Relaxed structures: Ba3MoO6

Films of Ba3MoO6 with (010) faces were cut to different thicknesses. Each has the bulk's composition, and bare surfaces. Indices refer to the conventional cell of the ordered crystal (C2/m). The in-plane lattice was held at the bulk's, and all atoms relaxed.

Ba3MoO6 (C2/m), relaxed in r2SCAN+D3(BJ):
{"group": "C2/m", "cell": {"a": 10.467, "b": 6.065, "c": 6.302, "beta": 123.42}, "sites": [["Ba", "2a", 0, 0, 0], ["Ba", "4i", 0.2431, 0, 0.7282], ["Mo", "2d", 0, 0.5, 0.5], ["O", "4i", 0.2049, 0.5, 0.8012], ["O", "8j", 0.059, 0.2764, 0.3524]]}

The (010) surface of Ba3MoO6 (C2/m), 6.0 Å film, relaxed in HSE06:
20
Lattice="8.7717 0.0321 0 -0.4038 6.2675 0 0 0 18.7298" pbc="T T F"
O 8.306 1.772 6.903
O 0.062 4.527 6.903
Ba 4.184 3.15 7.471
Mo -0.202 3.134 7.952
O 1.686 2.747 8.13
O 6.682 3.552 8.13
Ba 1.968 0.007 8.177
Ba 6.804 0.025 8.177
O 4.614 1.385 9.091
O 3.754 4.915 9.091
O 8.342 1.797 9.639
O 0.026 4.503 9.639
O 2.498 0.403 10.6
Ba 2.216 3.143 10.553
Ba 6.152 3.157 10.553
O 5.87 5.897 10.6
Mo 4.386 0.016 10.778
Ba 0 0 11.259
O 4.65 1.41 11.826
O 3.718 4.89 11.826

The (010) surface of Ba3MoO6 (C2/m), 6.0 Å film, relaxed in PBEsol:
20
Lattice="8.7242 -0.0002 0 -0.4248 6.2518 0 0 0 18.7298" pbc="T T F"
O 8.254 1.708 6.927
O 0.045 4.544 6.927
Ba 4.15 3.126 7.464
Mo -0.212 3.126 7.981
O 1.692 2.733 8.136
O 6.607 3.518 8.136
Ba 1.949 0.01 8.181
Ba 6.35 6.241 8.181
O 4.586 1.355 9.074
O 3.714 4.897 9.074
O 8.288 1.771 9.655
O 0.011 4.481 9.655
Ba 2.2 3.116 10.549
Ba 6.099 3.136 10.549
O 2.458 0.392 10.594
O 5.842 5.859 10.594
Mo 4.362 0 10.749
Ba 0 0 11.266
O 4.62 1.418 11.803
O 3.68 4.834 11.803

The (010) surface of Ba3MoO6 (C2/m), 6.0 Å film, relaxed in r2SCAN:
20
Lattice="8.7867 0.0295 0 -0.4066 6.3028 0 0 0 18.7298" pbc="T T F"
O 8.349 1.759 6.913
O 0.032 4.573 6.913
Ba 4.19 3.166 7.443
Mo -0.203 3.151 7.965
O 1.704 2.789 8.125
O 6.677 3.543 8.125
Ba 1.954 0.021 8.169
Ba 6.426 6.311 8.169
O 4.599 1.385 9.079
O 3.781 4.947 9.079
O 8.378 1.81 9.651
O 0.002 4.522 9.651
O 2.486 0.377 10.605
Ba 2.236 3.145 10.561
Ba 6.144 3.187 10.561
O 5.894 5.955 10.605
Mo 4.393 0.015 10.765
Ba 0 0 11.287
O 4.628 1.436 11.817
O 3.752 4.896 11.817

The (010) surface of Ba3MoO6 (C2/m), 6.0 Å film, relaxed in r2SCAN+D3(BJ):
20
Lattice="8.7525 0.0286 0 -0.4055 6.2887 0 0 0 18.7298" pbc="T T F"
O 8.322 1.749 6.913
O 0.024 4.568 6.913
Ba 4.173 3.159 7.436
Mo -0.203 3.144 7.967
O 1.704 2.791 8.125
O 6.643 3.527 8.125
Ba 1.945 0.025 8.168
Ba 6.402 6.292 8.168
O 4.574 1.382 9.081
O 3.773 4.936 9.081
O 8.352 1.806 9.649
O -0.005 4.512 9.649
O 2.47 0.368 10.605
Ba 2.229 3.134 10.562
Ba 6.118 3.184 10.562
O 5.877 5.949 10.605
Mo 4.376 0.014 10.763
Ba 0 0 11.294
O 4.603 1.438 11.816
O 3.743 4.879 11.816

The (010) surface of Ba3MoO6 (C2/m), 9.1 Å film, relaxed in HSE06:
30
Lattice="8.7717 0.0321 0 -0.4038 6.2675 0 0 0 21.7476" pbc="T T F"
O 8.218 1.777 6.59
O 0.15 4.523 6.59
Mo -0.202 3.134 7.639
Ba 4.184 3.15 7.942
Ba 6.897 0.034 8.027
O 1.667 2.673 7.951
O 6.701 3.626 7.951
Ba 1.471 6.266 8.027
O 8.295 1.787 9.216
O 0.073 4.513 9.216
O 4.823 1.293 9.474
O 3.545 5.007 9.474
Ba 0 0 10.874
Mo 4.386 0.016 10.874
O 2.587 0.605 10.874
Ba 6.673 3.052 10.874
Ba 1.695 3.248 10.874
O 5.781 5.695 10.874
O 4.823 1.293 12.274
O 3.545 5.007 12.274
O 8.295 1.787 12.531
O 0.073 4.513 12.531
Ba 6.897 0.034 13.721
Ba 1.471 6.266 13.721
O 1.667 2.673 13.796
Ba 4.184 3.15 13.806
O 6.701 3.626 13.796
Mo -0.202 3.134 14.108
O 8.218 1.777 15.158
O 0.15 4.523 15.158

The (010) surface of Ba3MoO6 (C2/m), 9.1 Å film, relaxed in PBEsol:
30
Lattice="8.7242 -0.0002 0 -0.4248 6.2518 0 0 0 21.7476" pbc="T T F"
O 8.145 1.714 6.621
O 0.154 4.537 6.621
Mo -0.212 3.126 7.669
Ba 4.15 3.126 7.943
O 1.66 2.649 7.99
O 6.64 3.603 7.99
Ba 6.85 0.009 8.063
Ba 1.45 6.242 8.063
O 8.232 1.76 9.25
O 0.068 4.492 9.25
O 4.805 1.282 9.466
O 3.494 4.97 9.466
Ba 0 0 10.874
Mo 4.362 0 10.874
O 2.551 0.6 10.874
Ba 6.62 3.027 10.874
Ba 1.679 3.225 10.874
O 5.749 5.652 10.874
O 4.805 1.282 12.282
O 3.494 4.97 12.282
O 8.232 1.76 12.497
O 0.068 4.492 12.497
Ba 6.85 0.009 13.685
Ba 1.45 6.242 13.685
O 1.66 2.649 13.757
Ba 4.15 3.126 13.805
O 6.64 3.603 13.757
Mo -0.212 3.126 14.078
O 8.145 1.714 15.127
O 0.154 4.537 15.127

The (010) surface of Ba3MoO6 (C2/m), 9.1 Å film, relaxed in r2SCAN:
30
Lattice="8.7867 0.0295 0 -0.4066 6.3028 0 0 0 21.7476" pbc="T T F"
O 8.25 1.765 6.586
O 0.13 4.567 6.586
Mo -0.203 3.151 7.637
Ba 4.19 3.166 7.912
Ba 6.91 0.025 8.027
O 1.677 2.702 7.955
O 6.703 3.631 7.955
Ba 1.471 6.308 8.027
O 8.314 1.8 9.222
O 0.066 4.533 9.222
O 4.824 1.303 9.463
O 3.556 5.029 9.463
Ba 0 0 10.874
Mo 4.393 0.015 10.874
O 2.576 0.598 10.874
Ba 6.673 3.073 10.874
Ba 1.708 3.259 10.874
O 5.804 5.734 10.874
O 4.824 1.303 12.285
O 3.556 5.029 12.285
O 8.314 1.8 12.526
O 0.066 4.533 12.526
Ba 6.91 0.025 13.721
Ba 1.471 6.308 13.721
O 1.677 2.702 13.792
Ba 4.19 3.166 13.836
O 6.703 3.631 13.792
Mo -0.203 3.151 14.111
O 8.25 1.765 15.162
O 0.13 4.567 15.162

The (010) surface of Ba3MoO6 (C2/m), 9.1 Å film, relaxed in r2SCAN+D3(BJ):
30
Lattice="8.7525 0.0286 0 -0.4055 6.2887 0 0 0 21.7476" pbc="T T F"
O 8.215 1.758 6.592
O 0.132 4.56 6.592
Mo -0.203 3.144 7.644
Ba 4.173 3.159 7.901
Ba 1.876 0.006 8.032
Ba 6.877 0.023 8.032
O 1.675 2.693 7.963
O 6.672 3.625 7.963
O 8.279 1.797 9.225
O 0.068 4.52 9.225
O 4.8 1.303 9.463
O 3.546 5.014 9.463
Ba 0 0 10.874
Mo 4.376 0.014 10.874
O 2.561 0.593 10.874
Ba 6.638 3.07 10.874
Ba 1.709 3.248 10.874
O 5.786 5.724 10.874
O 4.8 1.303 12.284
O 3.546 5.014 12.284
O 8.279 1.797 12.522
O 0.068 4.52 12.522
Ba 1.876 0.006 13.715
Ba 6.877 0.023 13.715
O 1.675 2.693 13.785
Ba 4.173 3.159 13.847
O 6.672 3.625 13.785
Mo -0.203 3.144 14.103
O 8.215 1.758 15.156
O 0.132 4.56 15.156

The (010) surface of Ba3MoO6 (C2/m), 12.1 Å film, relaxed in HSE06:
40
Lattice="8.7717 0.0321 0 -0.4038 6.2675 0 0 0 24.7654" pbc="T T F"
O 8.317 1.765 6.652
O 0.051 4.535 6.652
Ba 4.184 3.15 7.58
Mo -0.202 3.134 7.688
O 1.67 2.787 7.985
O 6.698 3.512 7.985
Ba 1.847 0.068 8.088
Ba 6.521 6.231 8.088
O 4.773 1.302 9.116
O 3.595 4.997 9.116
O 8.396 1.75 9.355
O -0.028 4.549 9.355
Mo 4.386 0.016 10.623
O 2.557 0.608 10.56
Ba 6.54 3.027 10.554
Ba 1.828 3.272 10.554
O 5.811 5.692 10.56
Ba 0 0 11.218
O 4.867 1.306 11.856
O 3.501 4.994 11.856
O 8.089 1.876 12.909
O 0.279 4.423 12.909
Ba 4.184 3.15 13.547
Mo -0.202 3.134 14.142
Ba 6.416 0.155 14.212
O 1.627 2.542 14.205
O 6.741 3.758 14.205
Ba 1.952 6.145 14.212
O 4.559 1.432 15.411
O 3.809 4.868 15.411
O 8.183 1.88 15.649
O 0.185 4.42 15.649
Ba 2.337 3.081 16.677
Ba 6.031 3.218 16.677
O 2.514 0.362 16.78
O 5.854 5.937 16.78
Mo 4.386 0.016 17.078
Ba 0 0 17.185
O 4.639 1.417 18.114
O 3.729 4.882 18.114

The (010) surface of Ba3MoO6 (C2/m), 12.1 Å film, relaxed in PBEsol:
40
Lattice="8.7242 -0.0002 0 -0.4248 6.2518 0 0 0 24.7654" pbc="T T F"
O 8.262 1.698 6.711
O 0.038 4.554 6.711
Ba 4.15 3.126 7.642
Mo -0.212 3.126 7.748
O 1.667 2.775 8.049
O 6.633 3.477 8.049
Ba 1.823 0.075 8.143
Ba 6.476 6.177 8.143
O 4.769 1.283 9.161
O 3.531 4.969 9.161
O 8.345 1.71 9.408
O -0.046 4.541 9.408
O 2.529 0.635 10.602
Ba 6.513 2.99 10.62
Ba 1.786 3.261 10.62
O 5.771 5.617 10.602
Mo 4.362 0 10.651
Ba 0 0 11.254
O 4.886 1.275 11.914
O 3.413 4.976 11.914
O 7.988 1.85 12.851
O 0.312 4.401 12.851
Ba 4.15 3.126 13.511
Ba 6.36 0.135 14.145
Mo -0.212 3.126 14.114
Ba 1.939 6.116 14.145
O 1.621 2.491 14.163
O 6.678 3.761 14.163
O 4.529 1.415 15.357
O 3.771 4.836 15.357
O 8.105 1.843 15.604
O 0.194 4.409 15.604
Ba 2.327 3.051 16.622
Ba 5.973 3.201 16.622
O 2.483 0.351 16.717
O 5.817 5.901 16.717
Mo 4.362 0 17.018
Ba 0 0 17.123
O 4.612 1.428 18.054
O 3.687 4.824 18.054

The (010) surface of Ba3MoO6 (C2/m), 12.1 Å film, relaxed in r2SCAN:
40
Lattice="8.7867 0.0295 0 -0.4066 6.3028 0 0 0 24.7654" pbc="T T F"
O 8.351 1.753 6.665
O 0.029 4.579 6.665
Ba 4.19 3.166 7.593
Mo -0.203 3.151 7.703
O 1.68 2.819 8.005
O 6.7 3.513 8.005
Ba 1.838 0.081 8.1
Ba 6.542 6.252 8.1
O 4.781 1.306 9.139
O 3.599 5.026 9.139
O 8.419 1.756 9.373
O -0.039 4.576 9.373
Mo 4.393 0.015 10.636
O 2.552 0.627 10.59
Ba 6.564 3.046 10.606
Ba 1.816 3.287 10.606
O 5.828 5.706 10.59
Ba 0 0 11.238
O 4.9 1.299 11.896
O 3.48 5.033 11.896
O 8.077 1.896 12.869
O 0.303 4.436 12.869
Ba 4.19 3.166 13.527
Mo -0.203 3.151 14.13
Ba 6.412 0.15 14.159
O 1.638 2.539 14.175
O 6.742 3.793 14.175
Ba 1.968 6.182 14.159
O 4.558 1.44 15.393
O 3.822 4.892 15.393
O 8.196 1.889 15.626
O 0.184 4.443 15.626
Ba 2.352 3.085 16.666
Ba 6.028 3.247 16.666
O 2.51 0.347 16.76
O 5.87 5.985 16.76
Mo 4.393 0.015 17.062
Ba 0 0 17.172
O 4.626 1.442 18.1
O 3.754 4.89 18.1

The (010) surface of Ba3MoO6 (C2/m), 12.1 Å film, relaxed in r2SCAN+D3(BJ):
40
Lattice="8.7525 0.0286 0 -0.4055 6.2887 0 0 0 24.7654" pbc="T T F"
O 8.32 1.745 6.68
O 0.027 4.573 6.68
Ba 4.173 3.159 7.599
Mo -0.203 3.144 7.72
O 1.679 2.814 8.022
O 6.668 3.504 8.022
Ba 1.833 0.082 8.112
Ba 6.514 6.235 8.112
O 4.759 1.304 9.154
O 3.588 5.013 9.154
O 8.386 1.752 9.383
O -0.039 4.565 9.383
Mo 4.376 0.014 10.645
O 2.537 0.627 10.605
Ba 6.539 3.043 10.625
Ba 1.808 3.275 10.625
O 5.809 5.69 10.605
Ba 0 0 11.245
O 4.886 1.294 11.908
O 3.461 5.023 11.908
O 8.04 1.893 12.857
O 0.307 4.424 12.857
Ba 4.173 3.159 13.521
Ba 6.387 0.145 14.14
Mo -0.203 3.144 14.121
Ba 1.96 6.173 14.14
O 1.636 2.531 14.16
O 6.711 3.786 14.16
O 4.54 1.435 15.383
O 3.807 4.882 15.383
O 8.167 1.883 15.612
O 0.18 4.434 15.612
O 2.495 0.345 16.744
Ba 2.341 3.077 16.653
Ba 6.006 3.241 16.653
O 5.852 5.972 16.744
Mo 4.376 0.014 17.045
Ba 0 0 17.166
O 4.606 1.443 18.085
O 3.741 4.875 18.085
